Relaxed structures: W5Cr

Films of W5Cr were cut with (100) or (110) faces. Each has the bulk's composition, and bare surfaces. Indices refer to the conventional cell of the ordered crystal (C2/m). On the cubic axes of the simpler crystal in which Cr and W aren't told apart, (100) is of the type {100} and (110) is of the type {310}. The in-plane lattice was held at the bulk's, and all atoms relaxed.

W5Cr (C2/m), relaxed in PBEsol (GPAW):
{"group": "C2/m", "cell": {"a": 9.817, "b": 3.112, "c": 6.218, "beta": 108.33}, "sites": [["Cr", "2c", 0, 0, 0.5], ["W", "2a", 0, 0, 0], ["W", "4i", 0.1647, 0.5, 0.8274], ["W", "4i", 0.1647, 0.5, 0.337]]}

The (100) surface of W5Cr (C2/m), 9.3 Å film, relaxed in r2SCAN (VASP):
12
Lattice="3.1304 0 0 0 6.2534 0 0 0 20.7291" pbc="T T F"
W 0 0.292 6.623
W 0 2.855 6.634
W 1.565 4.702 7.939
Cr 1.565 1.58 8.118
W 0 0.026 9.558
W 0 3.13 9.569
W 1.565 1.571 11.171
W 1.565 4.72 11.16
Cr 0 0.017 12.611
W 0 3.148 12.79
W 1.565 1.304 14.106
W 1.565 4.995 14.096

The (100) surface of W5Cr (C2/m), 9.3 Å film, relaxed in PBEsol (GPAW):
12
Lattice="3.1125 0 0 0 6.2177 0 0 0 20.7291" pbc="T T F"
W 0 0.281 6.637
W 0 2.849 6.649
W 1.556 4.676 7.948
Cr 1.556 1.57 8.13
W 0 0.027 9.563
W 0 3.114 9.574
W 1.556 1.561 11.166
W 1.556 4.691 11.155
Cr 0 0.018 12.599
W 0 3.129 12.781
W 1.556 1.307 14.092
W 1.556 4.956 14.08

The (110) surface of W5Cr (C2/m), 8.9 Å film, relaxed in r2SCAN (VASP):
18
Lattice="6.2534 -0.0002 0 -1.5525 4.937 0 0 0 20.8871" pbc="T T F"
W 0.081 4.01 6.68
W 3.061 4.07 6.664
W -0.007 0.98 7.437
Cr 3.134 0.852 7.56
W 4.66 2.937 8.433
W 1.603 2.919 8.459
W 1.586 0.016 9.46
W 4.662 0.026 9.458
W 0 1.982 10.444
Cr 3.127 1.982 10.444
W 1.592 3.938 11.429
W 4.667 3.948 11.427
W 4.65 1.046 12.429
W 1.593 1.027 12.454
Cr 3.119 3.112 13.327
W 0.007 2.984 13.45
W 1.639 4.831 14.223
W 4.619 4.891 14.207

The (110) surface of W5Cr (C2/m), 8.9 Å film, relaxed in PBEsol (GPAW):
18
Lattice="6.2177 -0.0003 0 -1.5437 4.9124 0 0 0 20.8871" pbc="T T F"
W 0.075 3.99 6.699
W 3.049 4.033 6.684
W -0.006 0.971 7.452
Cr 3.116 0.854 7.567
W 4.636 2.917 8.448
W 1.593 2.898 8.474
W 1.575 0.013 9.464
W 4.636 0.024 9.462
W 0 1.972 10.444
Cr 3.109 1.972 10.444
W 1.581 3.92 11.425
W 4.643 3.931 11.423
W 1.582 1.027 12.439
W 4.624 1.046 12.413
Cr 3.101 3.09 13.32
W 0.006 2.973 13.435
W 1.625 4.824 14.203
W 4.599 4.866 14.188
